CaMn4Al8 (I4/mmm)

The starting structure is Materials Project mp-10878.

Method
VASP relaxed the atoms and the lattice in PBE, with PBE PAW potentials (Al, Ca_pv, Mn_pv), a 520 eV cutoff, Gaussian smearing of 0.1 eV and 5×3×3 k-points along the computed cell's own vectors. The spins are collinear and spin–orbit coupling is left out, so no moment has an orbital part. An atom's moment is the part within a sphere round it, so the atoms' moments needn't add up to the cell's. In a test, such moments on V to Ni lay typically 0.2 to 0.4 μB from measured ordered moments. In a test, a search of spin orders like the one below ended with antiparallel spins for three in four known antiferromagnets, and with parallel ones for seven in eight ferromagnets.

Computing times, on virtual CPUs of a shared Intel Xeon server
Method | k-points | Work | Runs | Total CPU time
PBE (VASP) | 5×3×3 | 1 cell of 26 atoms, relaxed | 11 | 3.6 h
A total includes any relaxation, mostly from another method's geometry, and further runs for band edges, spin states, other properties or references, whose cells and meshes can differ.

The PBE formation energy is against the pure elements, each relaxed by the same method, and has no fitted corrections. In a test on known compounds, such values lay typically 0.05 eV per atom from measured enthalpies, and over 0.18 in one case of ten. It doesn't show whether the crystal is stable against other compounds.

Results
Net spin moment of the 26-atom cell: PBE gives 0.00 μB
Formation energy: PBE gives −0.271 eV/atom
Volume: PBE gives 15.29 Å³ per atom

In PBE the state given has antiparallel spins that cancel, and no gap or one of under 0.1 eV. Its spins started with sizes of 4 μB on Mn. The cell was doubled to hold this order. The crystal was first relaxed from a start with parallel spins, and two other patterns of signs were then tried at that geometry. The lower lay 9 meV per atom of Mn below the first state, so it was relaxed in its turn and is the one given. The first had parallel spins, with a net moment of 15.55 μB for this cell. So small a difference leaves the true order open. The relaxation kept the symmetry of the atoms and their starting spins. Any distortions of under 0.02 Å were then averaged out.

Structure
The crystal is tetragonal (I4/mmm). Its 26-atom cell in fractional coordinates:
a, b, c = 5.052, 8.872, 8.872 Å; α, β, γ = 90°, 90°, 90°
Al 0 0.6622 0
Al 0 0.5 0.7226
Al 0 0.3378 0
Al 0 0 0.6622
Al 0 0.2774 0.5
Al 0.5 0 0.7774
Al 0.5 0.2226 0
Al 0 0 0.3378
Al 0.5 0.1622 0.5
Al 0.5 0 0.2226
Al 0.5 0.8378 0.5
Al 0.5 0.5 0.1622
Al 0.5 0.7774 0
Al 0 0.5 0.2774
Al 0 0.7226 0.5
Al 0.5 0.5 0.8378
Ca 0 0 0
Ca 0.5 0.5 0.5
Mn 0.25 0.25 0.75
Mn 0.75 0.25 0.75
Mn 0.25 0.75 0.75
Mn 0.25 0.25 0.25
Mn 0.75 0.75 0.25
Mn 0.25 0.75 0.25
Mn 0.75 0.25 0.25
Mn 0.75 0.75 0.75

Spin moments in μB, in the same order of atoms:
PBE: 0.00 0.00 0.00 0.00 0.00 0.00 0.00 0.00 0.00 0.00 0.00 0.00 0.00 0.00 0.00 0.00 0.00 0.00 1.88 −1.88 −1.88 −1.88 −1.88 1.88 1.88 1.88